Relaxed structures: W2Ti2C3Si

Shear strain was applied to W2Ti2C3Si between [11-20] and [1-100]. The strain is the decrease of the right angle between them, in hundredths of a radian. Only the atoms relaxed in the strained cells.

W2Ti2C3Si (P-3m1), +1.2% shear strain between [11-20] and [1-100], relaxed in r2SCAN (VASP):
{"group": "P-1", "cell": {"a": 3.063, "b": 3.079, "c": 22.418, "alpha": 90.0, "beta": 90.0, "gamma": 119.48}, "sites": [["C", "1a", 0, 0, 0], ["C", "1b", 0, 0, 0.5], ["C", "2i", 0.3333, 0.6676, 0.3877], ["C", "2i", 0.3333, 0.6685, 0.1136], ["Si", "2i", 0.3335, 0.6622, 0.7481], ["Ti", "2i", 0.0001, 0.998, 0.8368], ["Ti", "2i", 0.3334, 0.6665, 0.5555], ["W", "2i", 0.0001, 0.9986, 0.6651], ["W", "2i", 0.3334, 0.6663, 0.9402]]}

W2Ti2C3Si (P-3m1), +1.2% shear strain between [11-20] and [1-100], relaxed in PBEsol (VASP):
{"group": "P-1", "cell": {"a": 3.034, "b": 3.05, "c": 22.449, "alpha": 90.0, "beta": 90.0, "gamma": 119.48}, "sites": [["C", "1a", 0, 0, 0], ["C", "1b", 0, 0, 0.5], ["C", "2i", 0.3333, 0.6682, 0.3888], ["C", "2i", 0.3333, 0.6692, 0.1136], ["Si", "2i", 0.3335, 0.6615, 0.7483], ["Ti", "2i", 0, 0.9971, 0.8376], ["Ti", "2i", 0.3334, 0.6661, 0.5551], ["W", "2i", 0.0001, 0.9975, 0.6637], ["W", "2i", 0.3333, 0.6655, 0.9406]]}

W2Ti2C3Si (P-3m1), +2.4% shear strain between [11-20] and [1-100], relaxed in r2SCAN (VASP):
{"group": "P-1", "cell": {"a": 3.047, "b": 3.08, "c": 22.418, "alpha": 90.0, "beta": 90.0, "gamma": 118.97}, "sites": [["C", "1a", 0, 0, 0], ["C", "1b", 0, 0, 0.5], ["C", "2i", 0.3331, 0.6703, 0.1136], ["C", "2i", 0.3331, 0.6686, 0.3877], ["Si", "2i", 0.3341, 0.658, 0.7481], ["Ti", "2i", 0.0005, 0.996, 0.8368], ["Ti", "2i", 0.3334, 0.6664, 0.5556], ["W", "2i", 0.0005, 0.9972, 0.6651], ["W", "2i", 0.3335, 0.6661, 0.9402]]}

W2Ti2C3Si (P-3m1), +2.4% shear strain between [11-20] and [1-100], relaxed in PBEsol (VASP):
{"group": "P-1", "cell": {"a": 3.018, "b": 3.05, "c": 22.449, "alpha": 90.0, "beta": 90.0, "gamma": 118.97}, "sites": [["C", "1a", 0, 0, 0], ["C", "1b", 0, 0, 0.5], ["C", "2i", 0.3332, 0.6698, 0.3888], ["C", "2i", 0.3332, 0.6717, 0.1136], ["Si", "2i", 0.3341, 0.6565, 0.7483], ["Ti", "2i", 0.0001, 0.9942, 0.8375], ["Ti", "2i", 0.3334, 0.6656, 0.5551], ["W", "2i", 0.0002, 0.995, 0.6638], ["W", "2i", 0.3334, 0.6644, 0.9406]]}

W2Ti2C3Si (P-3m1), +3.6% shear strain between [11-20] and [1-100], relaxed in r2SCAN (VASP):
{"group": "P-1", "cell": {"a": 3.031, "b": 3.08, "c": 22.418, "alpha": 90.0, "beta": 90.0, "gamma": 118.44}, "sites": [["C", "1a", 0, 0, 0], ["C", "1b", 0, 0, 0.5], ["C", "2i", 0.3326, 0.6719, 0.1137], ["C", "2i", 0.3327, 0.6695, 0.3877], ["Si", "2i", 0.3352, 0.654, 0.7482], ["Ti", "2i", 0.0012, 0.9941, 0.8368], ["Ti", "2i", 0.3335, 0.6663, 0.5556], ["W", "2i", 0.001, 0.996, 0.6651], ["W", "2i", 0.3338, 0.6661, 0.9402]]}

W2Ti2C3Si (P-3m1), +3.6% shear strain between [11-20] and [1-100], relaxed in PBEsol (VASP):
{"group": "P-1", "cell": {"a": 3.003, "b": 3.051, "c": 22.449, "alpha": 90.0, "beta": 90.0, "gamma": 118.44}, "sites": [["C", "1a", 0, 0, 0], ["C", "1b", 0, 0, 0.5], ["C", "2i", 0.333, 0.6714, 0.3888], ["C", "2i", 0.333, 0.6741, 0.1136], ["Si", "2i", 0.3349, 0.6517, 0.7484], ["Ti", "2i", 0.0005, 0.9913, 0.8375], ["Ti", "2i", 0.3336, 0.6651, 0.5552], ["W", "2i", 0.0006, 0.9926, 0.6638], ["W", "2i", 0.3334, 0.6633, 0.9406]]}
